Relaxed structures: TiNiSn

In TiNiSn, a fraction x of the Ti atoms was replaced by Zr. Every composition used one cell of 12 atoms with 4 of these sites, and the atoms and the lattice relaxed.

ZrTi3Ni4Sn4 (P-43m), relaxed in PBE (GPAW):
{"group": "P-43m", "cell": {"a": 5.997}, "sites": [["Ni", "4e", 0.2535, 0.2535, 0.2535], ["Sn", "1b", 0.5, 0.5, 0.5], ["Sn", "3d", 0, 0, 0.5], ["Ti", "3c", 0, 0.5, 0.5], ["Zr", "1a", 0, 0, 0]]}

ZrTiNi2Sn2 (P-4m2), relaxed in PBEsol (VASP):
{"group": "P-4m2", "cell": {"a": 4.226, "c": 5.978}, "sites": [["Ni", "2g", 0, 0.5, 0.7423], ["Sn", "1b", 0.5, 0.5, 0], ["Sn", "1d", 0, 0, 0.5], ["Ti", "1c", 0.5, 0.5, 0.5], ["Zr", "1a", 0, 0, 0]]}

ZrTiNi2Sn2 (P-4m2), relaxed in PBE (GPAW):
{"group": "P-4m2", "cell": {"a": 4.277, "c": 6.05}, "sites": [["Ni", "2g", 0, 0.5, 0.7427], ["Sn", "1b", 0.5, 0.5, 0], ["Sn", "1d", 0, 0, 0.5], ["Ti", "1c", 0.5, 0.5, 0.5], ["Zr", "1a", 0, 0, 0]]}

Zr3TiNi4Sn4 (P-43m), relaxed in PBE (GPAW):
{"group": "P-43m", "cell": {"a": 6.097}, "sites": [["Ni", "4e", 0.2539, 0.2539, 0.7461], ["Sn", "1a", 0, 0, 0], ["Sn", "3c", 0, 0.5, 0.5], ["Ti", "1b", 0.5, 0.5, 0.5], ["Zr", "3d", 0, 0, 0.5]]}
